Crystal record: Cs2PtF2Br2 (Pmm2)

Cs2PtF2Br2 was derived from Cs2PtCl2Br2 (Pmm2) by replacing Cl by F.

Our DFT code relaxed the cell in r2SCAN, with our DFT code's soft PAW datasets, plane waves to 500 eV, Gaussian smearing of 0.02 eV. A copy was also relaxed with the hybrid HSE06 (VASP) and PBEsol (our DFT code).

Computing times, on virtual CPUs of a shared AMD EPYC server
Method | k-points | One run
r2SCAN (our DFT code) | 6×4×4 | 62 s on 1 CPU
PBEsol (our DFT code) | 6×4×4 | 44 s on 1 CPU
DD-r2SCANH (our DFT code) | 3×2×2 | 93 s on 1 CPU
HSE06 (VASP) | 4×2×2 | not given
One run is the wall time to compute the 7-atom cell from scratch, at fixed geometry with those k-points, plus any analysis of its bands, orbitals and charges, which differs between methods. One run of DD-r2SCANH (our DFT code) leaves out the run for its permittivity. Semilocal runs correct the energies, forces and stresses of HSE06 (VASP) for a coarse k-mesh, and a single run's time leaves them out.

Spin-orbit coupling is left out of the properties listed below, though the crystal holds Pt. The formation energy's elemental references include the Br2 molecule. The HSE06 k-mesh is coarse, which can put its gap about 0.05 eV off.

Property | Method and value
Band gap (eV) | r2SCAN gives 2.20, HSE06 gives 3.48, PBEsol gives 1.83
Formation energy (eV/atom) | r2SCAN gives −1.875, HSE06 gives −1.804, PBEsol gives −1.682
Volume per atom (Å³) | r2SCAN gives 31.80, HSE06 gives 32.96, PBEsol gives 30.77
Mean static permittivity | r2SCAN gives 5.6, PBEsol gives 6.4
Bulk modulus (GPa) | PBEsol gives 13
Harmonic-mean electron mass (m_e) | r2SCAN gives 1.254, HSE06 gives 1.148, PBEsol gives 1.194

In r2SCAN the gap is indirect; the valence edge is mainly Pt d and Br p; the conduction edge is mainly Pt d and Br p. The hybrid DD-r2SCANH in our DFT code disagrees on the band gap, giving 5.55 eV.

At 0 K, r2SCAN finds no imaginary vibration at the zone centre.

data_Cs2PtF2Br2
_symmetry_space_group_name_H-M 'Pmm2'
_symmetry_Int_Tables_number 25
_cell_length_a 4.35
_cell_length_b 7.172
_cell_length_c 7.136
_cell_angle_alpha 90
_cell_angle_beta 90
_cell_angle_gamma 90
loop_
_atom_site_label
_atom_site_fract_x
_atom_site_fract_y
_atom_site_fract_z
F1 0.5 0.1976 0.2751
Br1 0.5 0.243 0.7117
Cs1 0 0 0.0481
Cs2 0 0.5 0.3885
Pt1 0.5 0 0.4807